Relaxed structures: In3Ga5Sb5As3

Biaxial strain was applied to In3Ga5Sb5As3 in the (100) plane. Positive strain is tensile. Indices refer to the conventional cell of the ordered crystal (Pmm2). The atoms and the rest of the lattice relaxed, so that the only stress is the imposed one.

In3Ga5Sb5As3 (Pmm2), relaxed in vdW-DF2 (VASP):
{"group": "Pmm2", "cell": {"a": 4.516, "b": 4.543, "c": 25.629}, "sites": [["As", "1b", 0, 0.5, 0.3156], ["As", "1b", 0, 0.5, 0.8154], ["As", "1c", 0.5, 0, 0.4401], ["Ga", "1a", 0, 0, 0.495], ["Ga", "1a", 0, 0, 0.7608], ["Ga", "1a", 0, 0, 0.995], ["Ga", "1d", 0.5, 0.5, 0.1205], ["Ga", "1d", 0.5, 0.5, 0.8703], ["In", "1a", 0, 0, 0.2541], ["In", "1d", 0.5, 0.5, 0.3782], ["In", "1d", 0.5, 0.5, 0.628], ["Sb", "1b", 0, 0.5, 0.0573], ["Sb", "1b", 0, 0.5, 0.5568], ["Sb", "1c", 0.5, 0, 0.1821], ["Sb", "1c", 0.5, 0, 0.6984], ["Sb", "1c", 0.5, 0, 0.9323]]}

In3Ga5Sb5As3 (Pmm2), +0.5% biaxial strain in the (100) plane, relaxed in r2SCAN (VASP):
{"group": "Pmm2", "cell": {"a": 4.31, "b": 4.357, "c": 24.677}, "sites": [["As", "1b", 0, 0.5, 0.3156], ["As", "1b", 0, 0.5, 0.8155], ["As", "1c", 0.5, 0, 0.4405], ["Ga", "1a", 0, 0, 0.4948], ["Ga", "1a", 0, 0, 0.7615], ["Ga", "1a", 0, 0, 0.9949], ["Ga", "1d", 0.5, 0.5, 0.1201], ["Ga", "1d", 0.5, 0.5, 0.8701], ["In", "1a", 0, 0, 0.2541], ["In", "1d", 0.5, 0.5, 0.3784], ["In", "1d", 0.5, 0.5, 0.6283], ["Sb", "1b", 0, 0.5, 0.057], ["Sb", "1b", 0, 0.5, 0.5564], ["Sb", "1c", 0.5, 0, 0.1816], ["Sb", "1c", 0.5, 0, 0.6991], ["Sb", "1c", 0.5, 0, 0.9321]]}

In3Ga5Sb5As3 (Pmm2), +0.5% biaxial strain in the (100) plane, relaxed in PBEsol (VASP):
{"group": "Pmm2", "cell": {"a": 4.296, "b": 4.347, "c": 24.549}, "sites": [["As", "1b", 0, 0.5, 0.3156], ["As", "1b", 0, 0.5, 0.8154], ["As", "1c", 0.5, 0, 0.4406], ["Ga", "1a", 0, 0, 0.4949], ["Ga", "1a", 0, 0, 0.7614], ["Ga", "1a", 0, 0, 0.9949], ["Ga", "1d", 0.5, 0.5, 0.1202], ["Ga", "1d", 0.5, 0.5, 0.87], ["In", "1a", 0, 0, 0.2541], ["In", "1d", 0.5, 0.5, 0.3785], ["In", "1d", 0.5, 0.5, 0.6283], ["Sb", "1b", 0, 0.5, 0.0569], ["Sb", "1b", 0, 0.5, 0.5565], ["Sb", "1c", 0.5, 0, 0.1816], ["Sb", "1c", 0.5, 0, 0.699], ["Sb", "1c", 0.5, 0, 0.932]]}

In3Ga5Sb5As3 (Pmm2), +0.5% biaxial strain in the (100) plane, relaxed in vdW-DF2 (VASP):
{"group": "Pmm2", "cell": {"a": 4.504, "b": 4.566, "c": 25.758}, "sites": [["As", "1b", 0, 0.5, 0.3155], ["As", "1b", 0, 0.5, 0.8152], ["As", "1c", 0.5, 0, 0.44], ["Ga", "1a", 0, 0, 0.4952], ["Ga", "1a", 0, 0, 0.7608], ["Ga", "1a", 0, 0, 0.9951], ["Ga", "1d", 0.5, 0.5, 0.1206], ["Ga", "1d", 0.5, 0.5, 0.8704], ["In", "1a", 0, 0, 0.2543], ["In", "1d", 0.5, 0.5, 0.3784], ["In", "1d", 0.5, 0.5, 0.6282], ["Sb", "1b", 0, 0.5, 0.0571], ["Sb", "1b", 0, 0.5, 0.5567], ["Sb", "1c", 0.5, 0, 0.1819], ["Sb", "1c", 0.5, 0, 0.6982], ["Sb", "1c", 0.5, 0, 0.9322]]}

In3Ga5Sb5As3 (Pmm2), +1% biaxial strain in the (100) plane, relaxed in r2SCAN (VASP):
{"group": "Pmm2", "cell": {"a": 4.298, "b": 4.379, "c": 24.8}, "sites": [["As", "1b", 0, 0.5, 0.3155], ["As", "1b", 0, 0.5, 0.8154], ["As", "1c", 0.5, 0, 0.4403], ["Ga", "1a", 0, 0, 0.4949], ["Ga", "1a", 0, 0, 0.7616], ["Ga", "1a", 0, 0, 0.995], ["Ga", "1d", 0.5, 0.5, 0.1203], ["Ga", "1d", 0.5, 0.5, 0.8702], ["In", "1a", 0, 0, 0.2542], ["In", "1d", 0.5, 0.5, 0.3785], ["In", "1d", 0.5, 0.5, 0.6284], ["Sb", "1b", 0, 0.5, 0.0569], ["Sb", "1b", 0, 0.5, 0.5563], ["Sb", "1c", 0.5, 0, 0.1815], ["Sb", "1c", 0.5, 0, 0.6989], ["Sb", "1c", 0.5, 0, 0.932]]}

In3Ga5Sb5As3 (Pmm2), +1% biaxial strain in the (100) plane, relaxed in PBEsol (VASP):
{"group": "Pmm2", "cell": {"a": 4.281, "b": 4.369, "c": 24.672}, "sites": [["As", "1b", 0, 0.5, 0.3154], ["As", "1b", 0, 0.5, 0.8152], ["As", "1c", 0.5, 0, 0.4404], ["Ga", "1a", 0, 0, 0.4951], ["Ga", "1a", 0, 0, 0.7616], ["Ga", "1a", 0, 0, 0.995], ["Ga", "1d", 0.5, 0.5, 0.1203], ["Ga", "1d", 0.5, 0.5, 0.8701], ["In", "1a", 0, 0, 0.2543], ["In", "1d", 0.5, 0.5, 0.3787], ["In", "1d", 0.5, 0.5, 0.6286], ["Sb", "1b", 0, 0.5, 0.0568], ["Sb", "1b", 0, 0.5, 0.5564], ["Sb", "1c", 0.5, 0, 0.1814], ["Sb", "1c", 0.5, 0, 0.6988], ["Sb", "1c", 0.5, 0, 0.9318]]}

In3Ga5Sb5As3 (Pmm2), +1% biaxial strain in the (100) plane, relaxed in vdW-DF2 (VASP):
{"group": "Pmm2", "cell": {"a": 4.493, "b": 4.588, "c": 25.886}, "sites": [["As", "1b", 0, 0.5, 0.3154], ["As", "1b", 0, 0.5, 0.8152], ["As", "1c", 0.5, 0, 0.44], ["Ga", "1a", 0, 0, 0.4953], ["Ga", "1a", 0, 0, 0.7609], ["Ga", "1a", 0, 0, 0.9952], ["Ga", "1d", 0.5, 0.5, 0.1207], ["Ga", "1d", 0.5, 0.5, 0.8705], ["In", "1a", 0, 0, 0.2544], ["In", "1d", 0.5, 0.5, 0.3786], ["In", "1d", 0.5, 0.5, 0.6283], ["Sb", "1b", 0, 0.5, 0.057], ["Sb", "1b", 0, 0.5, 0.5566], ["Sb", "1c", 0.5, 0, 0.1818], ["Sb", "1c", 0.5, 0, 0.6981], ["Sb", "1c", 0.5, 0, 0.9321]]}

In3Ga5Sb5As3 (Pmm2), +1.5% biaxial strain in the (100) plane, relaxed in r2SCAN (VASP):
{"group": "Pmm2", "cell": {"a": 4.287, "b": 4.401, "c": 24.923}, "sites": [["As", "1b", 0, 0.5, 0.3153], ["As", "1b", 0, 0.5, 0.8153], ["As", "1c", 0.5, 0, 0.4402], ["Ga", "1a", 0, 0, 0.4951], ["Ga", "1a", 0, 0, 0.7616], ["Ga", "1a", 0, 0, 0.9952], ["Ga", "1d", 0.5, 0.5, 0.1204], ["Ga", "1d", 0.5, 0.5, 0.8704], ["In", "1a", 0, 0, 0.2543], ["In", "1d", 0.5, 0.5, 0.3786], ["In", "1d", 0.5, 0.5, 0.6286], ["Sb", "1b", 0, 0.5, 0.0568], ["Sb", "1b", 0, 0.5, 0.5562], ["Sb", "1c", 0.5, 0, 0.1814], ["Sb", "1c", 0.5, 0, 0.6988], ["Sb", "1c", 0.5, 0, 0.9319]]}

In3Ga5Sb5As3 (Pmm2), +1.5% biaxial strain in the (100) plane, relaxed in PBEsol (VASP):
{"group": "Pmm2", "cell": {"a": 4.263, "b": 4.39, "c": 24.794}, "sites": [["As", "1b", 0, 0.5, 0.3152], ["As", "1b", 0, 0.5, 0.8151], ["As", "1c", 0.5, 0, 0.4402], ["Ga", "1a", 0, 0, 0.4953], ["Ga", "1a", 0, 0, 0.7618], ["Ga", "1a", 0, 0, 0.9952], ["Ga", "1d", 0.5, 0.5, 0.1205], ["Ga", "1d", 0.5, 0.5, 0.8702], ["In", "1a", 0, 0, 0.2546], ["In", "1d", 0.5, 0.5, 0.3789], ["In", "1d", 0.5, 0.5, 0.6288], ["Sb", "1b", 0, 0.5, 0.0566], ["Sb", "1b", 0, 0.5, 0.5562], ["Sb", "1c", 0.5, 0, 0.1812], ["Sb", "1c", 0.5, 0, 0.6985], ["Sb", "1c", 0.5, 0, 0.9316]]}

In3Ga5Sb5As3 (Pmm2), +1.5% biaxial strain in the (100) plane, relaxed in vdW-DF2 (VASP):
{"group": "Pmm2", "cell": {"a": 4.481, "b": 4.611, "c": 26.014}, "sites": [["As", "1b", 0, 0.5, 0.3153], ["As", "1b", 0, 0.5, 0.8151], ["As", "1c", 0.5, 0, 0.4399], ["Ga", "1a", 0, 0, 0.4955], ["Ga", "1a", 0, 0, 0.7609], ["Ga", "1a", 0, 0, 0.9953], ["Ga", "1d", 0.5, 0.5, 0.1208], ["Ga", "1d", 0.5, 0.5, 0.8705], ["In", "1a", 0, 0, 0.2546], ["In", "1d", 0.5, 0.5, 0.3787], ["In", "1d", 0.5, 0.5, 0.6285], ["Sb", "1b", 0, 0.5, 0.0569], ["Sb", "1b", 0, 0.5, 0.5565], ["Sb", "1c", 0.5, 0, 0.1817], ["Sb", "1c", 0.5, 0, 0.6979], ["Sb", "1c", 0.5, 0, 0.932]]}

In3Ga5Sb5As3 (Pmm2), +1.5% biaxial strain in the (100) plane, other dimensions held, relaxed in r2SCAN (VASP):
{"group": "Pmm2", "cell": {"a": 4.322, "b": 4.401, "c": 24.923}, "sites": [["As", "1b", 0, 0.5, 0.3155], ["As", "1b", 0, 0.5, 0.8154], ["As", "1c", 0.5, 0, 0.4403], ["Ga", "1a", 0, 0, 0.495], ["Ga", "1a", 0, 0, 0.7614], ["Ga", "1a", 0, 0, 0.995], ["Ga", "1d", 0.5, 0.5, 0.1203], ["Ga", "1d", 0.5, 0.5, 0.8702], ["In", "1a", 0, 0, 0.2542], ["In", "1d", 0.5, 0.5, 0.3785], ["In", "1d", 0.5, 0.5, 0.6284], ["Sb", "1b", 0, 0.5, 0.0569], ["Sb", "1b", 0, 0.5, 0.5563], ["Sb", "1c", 0.5, 0, 0.1816], ["Sb", "1c", 0.5, 0, 0.6988], ["Sb", "1c", 0.5, 0, 0.932]]}

In3Ga5Sb5As3 (Pmm2), +1.5% biaxial strain in the (100) plane, other dimensions held, relaxed in PBEsol (VASP):
{"group": "Pmm2", "cell": {"a": 4.309, "b": 4.39, "c": 24.794}, "sites": [["As", "1b", 0, 0.5, 0.3154], ["As", "1b", 0, 0.5, 0.8152], ["As", "1c", 0.5, 0, 0.4403], ["Ga", "1a", 0, 0, 0.4951], ["Ga", "1a", 0, 0, 0.7614], ["Ga", "1a", 0, 0, 0.9951], ["Ga", "1d", 0.5, 0.5, 0.1204], ["Ga", "1d", 0.5, 0.5, 0.8702], ["In", "1a", 0, 0, 0.2543], ["In", "1d", 0.5, 0.5, 0.3786], ["In", "1d", 0.5, 0.5, 0.6284], ["Sb", "1b", 0, 0.5, 0.0569], ["Sb", "1b", 0, 0.5, 0.5564], ["Sb", "1c", 0.5, 0, 0.1816], ["Sb", "1c", 0.5, 0, 0.6987], ["Sb", "1c", 0.5, 0, 0.9319]]}

In3Ga5Sb5As3 (Pmm2), +1.5% biaxial strain in the (100) plane, other dimensions held, relaxed in vdW-DF2 (VASP):
{"group": "Pmm2", "cell": {"a": 4.516, "b": 4.611, "c": 26.014}, "sites": [["As", "1b", 0, 0.5, 0.3154], ["As", "1b", 0, 0.5, 0.8152], ["As", "1c", 0.5, 0, 0.4399], ["Ga", "1a", 0, 0, 0.4953], ["Ga", "1a", 0, 0, 0.7608], ["Ga", "1a", 0, 0, 0.9952], ["Ga", "1d", 0.5, 0.5, 0.1207], ["Ga", "1d", 0.5, 0.5, 0.8704], ["In", "1a", 0, 0, 0.2545], ["In", "1d", 0.5, 0.5, 0.3785], ["In", "1d", 0.5, 0.5, 0.6283], ["Sb", "1b", 0, 0.5, 0.057], ["Sb", "1b", 0, 0.5, 0.5566], ["Sb", "1c", 0.5, 0, 0.1818], ["Sb", "1c", 0.5, 0, 0.698], ["Sb", "1c", 0.5, 0, 0.9321]]}
